Relaxed structures: In2PN

In In2PN, one In atom in 16 was replaced by Sn or Pb. All runs used one cell of 32 atoms, in which the atoms and the lattice relaxed.

Sn substituting for In in In2PN (P-4m2), 1 in 16, relaxed in PBE:
{"group": "Fmm2", "cell": {"a": 15.57, "b": 15.596, "c": 11.007}, "sites": [["In", "4a", 0, 0, 0.73], ["In", "8b", 0.25, 0.25, 0.2292], ["In", "8c", 0, 0.249, 0.7265], ["In", "8d", 0.2498, 0, 0.7307], ["In", "16e", 0.1243, 0.1266, 0.0204], ["In", "16e", 0.1259, 0.124, 0.5214], ["N", "8d", 0.1202, 0, 0.1277], ["N", "8d", 0.1252, 0, 0.6254], ["N", "16e", 0.125, 0.2491, 0.6242], ["P", "8c", 0, 0.1252, 0.373], ["P", "8c", 0, 0.1258, 0.8744], ["P", "16e", 0.2498, 0.125, 0.8755], ["Sn", "4a", 0, 0, 0.2304]]}

Pb substituting for In in In2PN (P-4m2), 1 in 16, relaxed in PBE:
{"group": "Fmm2", "cell": {"a": 15.592, "b": 15.661, "c": 11.044}, "sites": [["In", "4a", 0, 0, 0.0191], ["In", "8b", 0.25, 0.25, 0.0205], ["In", "8c", 0, 0.2476, 0.02], ["In", "8d", 0.2484, 0, 0.0237], ["In", "16e", 0.1243, 0.1263, 0.2277], ["In", "16e", 0.1267, 0.1259, 0.7312], ["N", "8c", 0, 0.1238, 0.1242], ["N", "8c", 0, 0.1293, 0.628], ["N", "16e", 0.2496, 0.1253, 0.1251], ["P", "8d", 0.1255, 0, 0.8741], ["P", "8d", 0.1293, 0, 0.3714], ["P", "16e", 0.125, 0.2493, 0.3753], ["Pb", "4a", 0, 0, 0.5197]]}
